Relaxed structures: ScAuO2

Biaxial strain was applied to ScAuO2 in the (0001) plane. Positive strain is tensile. The atoms and the rest of the lattice relaxed, so that the only stress is the imposed one.

ScAuO2 (P63/mmc), -1% biaxial strain in the (0001) plane, relaxed in PBEsol (Quantum ESPRESSO):
{"group": "P6_3/mmc", "cell": {"a": 3.181, "c": 12.201}, "sites": [["Au", "2c", "1/3", "2/3", 0.25], ["O", "4f", "1/3", "2/3", 0.0829], ["Sc", "2a", 0, 0, 0]]}

ScAuO2 (P63/mmc), -0.5% biaxial strain in the (0001) plane, relaxed in PBEsol (Quantum ESPRESSO):
{"group": "P6_3/mmc", "cell": {"a": 3.197, "c": 12.164}, "sites": [["Au", "2c", "1/3", "2/3", 0.25], ["O", "4f", "1/3", "2/3", 0.0825], ["Sc", "2a", 0, 0, 0]]}

ScAuO2 (P63/mmc), +0.5% biaxial strain in the (0001) plane, relaxed in PBEsol (Quantum ESPRESSO):
{"group": "P6_3/mmc", "cell": {"a": 3.229, "c": 12.089}, "sites": [["Au", "2c", "1/3", "2/3", 0.25], ["O", "4f", "1/3", "2/3", 0.0817], ["Sc", "2a", 0, 0, 0]]}

ScAuO2 (P63/mmc), +1% biaxial strain in the (0001) plane, relaxed in PBEsol (Quantum ESPRESSO):
{"group": "P6_3/mmc", "cell": {"a": 3.245, "c": 12.053}, "sites": [["Au", "2c", "1/3", "2/3", 0.25], ["O", "4f", "1/3", "2/3", 0.0814], ["Sc", "2a", 0, 0, 0]]}

ScAuO2 (P63/mmc), +1% biaxial strain in the (0001) plane, other dimensions held, relaxed in PBEsol (Quantum ESPRESSO):
{"group": "P6_3/mmc", "cell": {"a": 3.245, "c": 12.127}, "sites": [["Au", "2c", "1/3", "2/3", 0.25], ["O", "4f", "1/3", "2/3", 0.0816], ["Sc", "2a", 0, 0, 0]]}
